Relaxed structures: CaMoO4

In CaMoO4 at 16 GPa, every Ca atom was replaced by Ba or Pb. Each began in the structure of CaMoO4, and the atoms and the lattice relaxed at 16 GPa within its symmetry.

CaMoO4 (I41/a), at 16 GPa, relaxed in r2SCAN (VASP):
{"group": "I4_1/a", "origin": 2, "cell": {"a": 5.038, "c": 10.736}, "sites": [["Ca", "4b", 0, 0.25, 0.625], ["Mo", "4a", 0, 0.25, 0.125], ["O", "16f", 0.1687, 0.4911, 0.2149]]}

BaMoO4 (I41/a), at 16 GPa, relaxed in r2SCAN (VASP):
{"group": "I4_1/a", "origin": 2, "cell": {"a": 5.401, "c": 11.569}, "sites": [["Ba", "4b", 0, 0.25, 0.625], ["Mo", "4a", 0, 0.25, 0.125], ["O", "16f", 0.1534, 0.4716, 0.2107]]}

BaMoO4 (I41/a), at 16 GPa, relaxed in PBEsol (Quantum ESPRESSO):
{"group": "I4_1/a", "origin": 2, "cell": {"a": 5.379, "c": 11.469}, "sites": [["Ba", "4a", 0, 0.25, 0.125], ["Mo", "4b", 0, 0.25, 0.625], ["O", "16f", 0.1565, 0.4705, 0.7115]]}

PbMoO4 (I41/a), at 16 GPa, relaxed in r2SCAN (VASP):
{"group": "I4_1/a", "origin": 2, "cell": {"a": 5.258, "c": 11.133}, "sites": [["Mo", "4b", 0, 0.25, 0.625], ["O", "16f", 0.1628, 0.4783, 0.7131], ["Pb", "4a", 0, 0.25, 0.125]]}
